Relaxed structures: PdAg2ZnAl4

Films of PdAg2ZnAl4 with (010) faces were cut to different thicknesses. Each has the bulk's composition, and bare surfaces. Indices refer to the conventional cell of the ordered crystal (Amm2). The in-plane lattice was held at the bulk's, and all atoms relaxed.

The (010) surface of PdAg2ZnAl4 (Amm2), 4.5 Å film, relaxed in PBEsol (Quantum ESPRESSO):
24
Lattice="8.195 0 0 0 10.3132 0 0 0 15.9722" pbc="T T F"
Zn 4.098 7.686 6.523
Al 2.101 1.304 6.55
Al 6.094 1.304 6.55
Pd 0 2.623 6.555
Ag 0 5.383 6.614
Al 1.882 8.959 6.585
Al 6.313 8.959 6.585
Ag 4.098 5.008 6.656
Ag 0 0.242 7.986
Zn 4.098 2.516 7.986
Al 1.792 3.758 7.986
Al 6.403 3.758 7.986
Al 2.154 6.505 7.986
Al 6.041 6.505 7.986
Pd 0 7.869 7.986
Ag 4.098 10.151 7.986
Ag 4.098 5.008 9.316
Al 2.101 1.304 9.422
Al 6.094 1.304 9.422
Pd 0 2.623 9.418
Ag 0 5.383 9.359
Zn 4.098 7.686 9.45
Al 1.882 8.959 9.387
Al 6.313 8.959 9.387

The (010) surface of PdAg2ZnAl4 (Amm2), 5.9 Å film, relaxed in PBEsol (Quantum ESPRESSO):
32
Lattice="8.195 0 0 0 10.3132 0 0 0 17.4583" pbc="T T F"
Al 2.012 1.331 6.224
Al 6.183 1.331 6.224
Pd 0 2.759 6.15
Ag 4.098 10.115 6.235
Ag 0 5.493 6.826
Zn 4.098 7.605 7.198
Al 1.971 9.032 7.22
Al 6.224 9.032 7.22
Al 1.869 3.738 7.421
Al 6.326 3.738 7.421
Zn 4.098 2.24 7.529
Ag 0 0.344 7.595
Ag 4.098 4.911 8.219
Al 2.024 6.452 8.272
Al 6.171 6.452 8.272
Pd 0 7.934 8.317
Pd 0 2.777 9.141
Al 2.024 1.295 9.187
Al 6.171 1.295 9.187
Ag 4.098 10.067 9.24
Ag 0 5.5 9.863
Zn 4.098 7.397 9.929
Al 1.869 8.895 10.037
Al 6.326 8.895 10.037
Al 1.971 3.875 10.238
Al 6.224 3.875 10.238
Zn 4.098 2.449 10.26
Ag 0 0.336 10.632
Ag 4.098 4.958 11.223
Al 2.012 6.487 11.234
Al 6.183 6.487 11.234
Pd 0 7.916 11.308

The (010) surface of PdAg2ZnAl4 (Amm2), 7.4 Å film, relaxed in PBEsol (Quantum ESPRESSO):
40
Lattice="8.195 0 0 0 10.3132 0 0 0 18.9445" pbc="T T F"
Pd 0 2.59 6.479
Zn 4.098 7.701 6.53
Al 2.167 1.365 6.586
Al 6.028 1.365 6.586
Ag 0 5.354 6.598
Al 1.872 8.972 6.674
Al 6.323 8.972 6.674
Ag 4.098 5.005 6.784
Al 1.742 3.759 7.846
Al 6.453 3.759 7.846
Ag 0 0.263 7.948
Zn 4.098 2.532 7.933
Al 2.164 6.486 7.877
Al 6.031 6.486 7.877
Pd 0 7.821 7.924
Ag 4.098 10.106 7.994
Al 2.231 1.393 9.472
Al 5.964 1.393 9.472
Pd 0 2.654 9.472
Ag 4.098 4.858 9.472
Ag 0 5.442 9.472
Zn 4.098 7.665 9.472
Al 1.762 8.896 9.472
Al 6.433 8.896 9.472
Ag 0 0.263 10.997
Zn 4.098 2.532 11.011
Pd 0 7.821 11.021
Ag 4.098 10.106 10.95
Al 1.742 3.759 11.098
Al 6.453 3.759 11.098
Al 2.164 6.486 11.067
Al 6.031 6.486 11.067
Ag 4.098 5.005 12.161
Ag 0 5.354 12.346
Al 1.872 8.972 12.27
Al 6.323 8.972 12.27
Al 2.167 1.365 12.359
Al 6.028 1.365 12.359
Zn 4.098 7.701 12.415
Pd 0 2.59 12.466
